Relaxed structures: Zr2PtNi

Films of Zr2PtNi with (010) faces were cut to different thicknesses. Each has the bulk's composition, and bare surfaces. Indices refer to the conventional cell of the ordered crystal (P21/m). The in-plane lattice was held at the bulk's, and all atoms relaxed.

The (010) surface of Zr2PtNi (P21/m), 4.2 Å film, relaxed in PBE (VASP):
8
Lattice="6.7515 0.0016 0 -1.7161 5.1188 0 0 0 15.1052" pbc="T T F"
Pt 3.323 1.062 6.471
Zr 3.374 3.811 6.625
Ni 0.034 0.935 6.661
Zr -0.039 3.673 6.714
Zr 5.075 1.447 8.391
Ni 5.002 4.186 8.444
Zr 1.661 1.309 8.48
Pt 1.712 4.058 8.634

The (010) surface of Zr2PtNi (P21/m), 6.3 Å film, relaxed in PBE (VASP):
12
Lattice="6.7515 0.0016 0 -1.7161 5.1188 0 0 0 17.2103" pbc="T T F"
Zr 3.43 3.785 6.431
Pt 3.377 0.939 6.499
Ni -0.011 0.826 6.7
Zr -0.089 3.692 6.834
Zr 1.651 1.375 8.605
Zr 5.047 1.48 8.605
Pt 1.92 4.082 8.605
Ni 4.802 4.236 8.605
Zr -0.089 3.692 10.376
Ni -0.011 0.826 10.51
Pt 3.377 0.939 10.711
Zr 3.43 3.785 10.78

The (010) surface of Zr2PtNi (P21/m), 8.4 Å film, relaxed in PBE (VASP):
16
Lattice="6.7515 0.0016 0 -1.7161 5.1188 0 0 0 19.3155" pbc="T T F"
Pt 3.477 1.02 6.486
Zr 3.429 3.793 6.531
Ni -0.094 0.884 6.681
Zr -0.12 3.748 6.757
Zr 1.642 1.429 8.496
Zr 5.093 1.49 8.634
Pt 1.786 4.179 8.599
Ni 4.91 4.289 8.618
Ni 0.126 0.832 10.697
Pt 3.249 0.942 10.717
Zr -0.058 3.63 10.681
Zr 3.393 3.691 10.819
Zr 5.155 1.372 12.558
Ni 5.129 4.237 12.634
Zr 1.606 1.327 12.785
Pt 1.558 4.1 12.83
